Relaxed structures: LaBN2

One point defect at a time was put into LaBN2: B vacancy (site 1 of 3); B interstitial. The perfect cell has 24 atoms. Its lattice was held, and the atoms relaxed.

A neutral B vacancy (site 1 of 3) in LaBN2 (P-1), 24-atom cell, spin-polarized, relaxed in PBEsol (Quantum ESPRESSO):
23
Lattice="0.0691 -6.5558 0.0001 1.8781 2.9717 5.8603 -7.7607 -0.0001 0" pbc="T T T"
N -3.312 -4.792 0.024
N -6.578 -4.683 0.408
B 0.31 -5.359 1.308
La -2.848 -2.735 1.259
La -6.8 -2.391 1.252
N -1.105 -4.907 1.683
La -4.757 0.586 1.69
N 0.552 -0.034 2.034
N -1.775 0.617 2.395
B -0.778 -0.49 2.47
N -4.854 -1.761 2.769
N -1.018 -1.825 2.909
B -4.872 -3.075 3.402
N -3.569 -3.679 3.729
N -6.179 -3.672 3.77
La -1.032 -4.003 4.165
La -3.029 -1.027 4.432
N -4.92 0.832 4.528
La 1.065 -1.201 4.57
B -6.178 1.628 4.55
B -3.745 1.742 4.662
N 0.526 1.078 5.389
N -2.777 1.409 5.697

A neutral B interstitial in LaBN2 (P-1), 24-atom cell, spin-polarized, relaxed in PBEsol (Quantum ESPRESSO):
25
Lattice="0.0691 -6.5558 0.0001 1.8781 2.9717 5.8603 -7.7607 -0.0001 0" pbc="T T T"
N -3.123 -4.843 0.324
N -6.221 -4.769 0.593
B -2.094 -5.247 1.248
B 0.301 -5.291 1.348
N -0.868 -4.4 1.305
La -2.884 -2.409 1.36
La -6.803 -2.341 1.357
La -4.767 0.7 2.142
N 0.335 0.088 2.194
N -2.256 0.167 2.198
B -0.971 -0.502 2.498
N -4.883 -1.696 2.824
N -0.985 -1.831 3.079
N -6.211 -3.823 3.518
B -4.909 -2.979 3.642
N -3.548 -3.757 3.697
La -1.01 -4.203 3.922
La -2.906 -1.069 4.547
B -6.22 1.656 4.542
La 0.914 -1.137 4.606
N -4.959 0.84 4.674
B -3.725 1.688 4.686
N 0.458 1.178 5.373
B -4.853 -2.59 5.455
N -2.684 1.254 5.583
